Relaxed structures: ErAgTe2

Hydrostatic pressure was applied to ErAgTe2. The atoms and the lattice relaxed at each pressure.

ErAgTe2 (P-421m), spin-polarized, relaxed in r2SCAN (our DFT code):
{"group": "P-42_1m", "cell": {"a": 7.114, "c": 4.658}, "sites": [["Ag", "2a", 0, 0, 0], ["Er", "2c", 0, 0.5, 0.7923], ["Te", "4e", 0.2008, 0.7008, 0.2814]]}

ErAgTe2 (P-421m), spin-polarized, relaxed in HSE06 (our DFT code):
{"group": "P-42_1m", "cell": {"a": 7.112, "c": 4.665}, "sites": [["Ag", "2a", 0, 0, 0], ["Er", "2c", 0, 0.5, 0.7935], ["Te", "4e", 0.2005, 0.7005, 0.2822]]}

ErAgTe2 (P-421m), at 1 GPa, spin-polarized, relaxed in PBEsol (VASP) (doubtful):
{"group": "P-42_1m", "cell": {"a": 6.849, "c": 4.682}, "sites": [["Ag", "2a", 0, 0, 0], ["Er", "2c", 0, 0.5, 0.8119], ["Te", "4e", 0.2008, 0.7008, 0.3001]]}

ErAgTe2 (P-421m), at 1 GPa, spin-polarized, relaxed in r2SCAN (our DFT code):
{"group": "P-42_1m", "cell": {"a": 7.062, "c": 4.625}, "sites": [["Ag", "2a", 0, 0, 0], ["Er", "2c", 0, 0.5, 0.7978], ["Te", "4e", 0.2014, 0.7014, 0.2867]]}

ErAgTe2 (P-421m), at 1 GPa, spin-polarized, relaxed in HSE06 (our DFT code):
{"group": "P-42_1m", "cell": {"a": 7.061, "c": 4.63}, "sites": [["Ag", "2a", 0, 0, 0], ["Er", "2c", 0, 0.5, 0.7987], ["Te", "4e", 0.2011, 0.7011, 0.2872]]}

ErAgTe2 (P-421m), at 2 GPa, spin-polarized, relaxed in PBEsol (VASP) (doubtful):
{"group": "P-42_1m", "cell": {"a": 6.802, "c": 4.642}, "sites": [["Ag", "2a", 0, 0, 0], ["Er", "2c", 0, 0.5, 0.8183], ["Te", "4e", 0.2016, 0.7016, 0.3063]]}

ErAgTe2 (P-421m), at 2 GPa, spin-polarized, relaxed in r2SCAN (our DFT code):
{"group": "P-42_1m", "cell": {"a": 7.014, "c": 4.595}, "sites": [["Ag", "2a", 0, 0, 0], ["Er", "2c", 0, 0.5, 0.803], ["Te", "4e", 0.2019, 0.7019, 0.2916]]}

ErAgTe2 (P-421m), at 2 GPa, spin-polarized, relaxed in HSE06 (our DFT code):
{"group": "P-42_1m", "cell": {"a": 7.011, "c": 4.601}, "sites": [["Ag", "2a", 0, 0, 0], ["Er", "2c", 0, 0.5, 0.8044], ["Te", "4e", 0.2017, 0.7017, 0.2925]]}

ErAgTe2 (P-421m), at 4 GPa, spin-polarized, relaxed in PBEsol (VASP) (doubtful):
{"group": "P-42_1m", "cell": {"a": 6.73, "c": 4.563}, "sites": [["Ag", "2a", 0, 0, 0], ["Er", "2c", 0, 0.5, 0.8292], ["Te", "4e", 0.2035, 0.7035, 0.3172]]}

ErAgTe2 (P-421m), at 4 GPa, spin-polarized, relaxed in r2SCAN (our DFT code):
{"group": "P-42_1m", "cell": {"a": 6.93, "c": 4.54}, "sites": [["Ag", "2a", 0, 0, 0], ["Er", "2c", 0, 0.5, 0.8124], ["Te", "4e", 0.2031, 0.7031, 0.3004]]}

ErAgTe2 (P-421m), at 4 GPa, spin-polarized, relaxed in HSE06 (our DFT code):
{"group": "P-42_1m", "cell": {"a": 6.925, "c": 4.537}, "sites": [["Ag", "2a", 0, 0, 0], ["Er", "2c", 0, 0.5, 0.8165], ["Te", "4e", 0.2037, 0.7037, 0.3033]]}
